Crystal record: W4Se5Te3 (Cm)

The starting structure is that of WSe2 (P6_3/mmc), with 3/8 of the Se replaced by Te in one ordered arrangement.

Method
The DFT code relaxed the cell in PBE+D3(BJ), with the DFT code's soft PAW datasets, plane waves to 420 eV, Gaussian smearing of 0.02 eV. A copy was also relaxed with the machine-learned potential MACE-MPA-0+D3(BJ).

Computing times, on virtual CPUs of a shared Intel Xeon (Granite Rapids) server
Method | k-points | One run
PBE+D3(BJ) | 7×4×7 | 2.2 min on 4 CPUs
MACE-MPA-0+D3(BJ) | n/a | under 1 s on 1 CPU
One run is the wall time to compute the 12-atom cell from scratch, at fixed geometry with those k-points, plus any analysis of its bands, orbitals and charges, which differs between methods.

Spin-orbit coupling is left out of the properties listed below, though the crystal holds Te and W. A review of the runs doubts the band gap, as the k-points may have missed a band edge, or a crossing of bands.

Structure
The crystal is monoclinic (Cm). Its primitive cell in POSCAR format:
W4Se5Te3
1.0
0 -3.3608 0
5.8001 0 -0.0001
2.6536 1.6804 13.2928
Se Te W
5 3 4
Direct
0.4354 0.244 0.8708
0.6902 0.6392 0.3805
0.5652 0.754 0.1305
0.1891 0.1404 0.3782
0.8121 0.8574 0.6242
0.3027 0.368 0.6054
0.9457 0.7384 0.8914
0.0563 0.2612 0.1126
0.8743 0.4693 0.7486
0.1276 0.5335 0.2551
0.3737 0.9677 0.7475
0.6276 0.0268 0.2553

Stability
At 0 K, MACE-MPA-0+D3(BJ) finds no imaginary vibration in a supercell of 24 atoms.

Properties
Property | Method and value
Band gap (eV) | PBE+D3(BJ) gives 0.78
Formation energy (eV/atom) | PBE+D3(BJ) gives −0.360, MACE-MPA-0+D3(BJ) gives −0.400
Volume per atom (Å³) | PBE+D3(BJ) gives 21.59, MACE-MPA-0+D3(BJ) gives 22.30
Bulk modulus (GPa) | MACE-MPA-0+D3(BJ) gives 65

In PBE+D3(BJ) the gap is indirect; the valence edge is mainly W d; the conduction edge is mainly W d.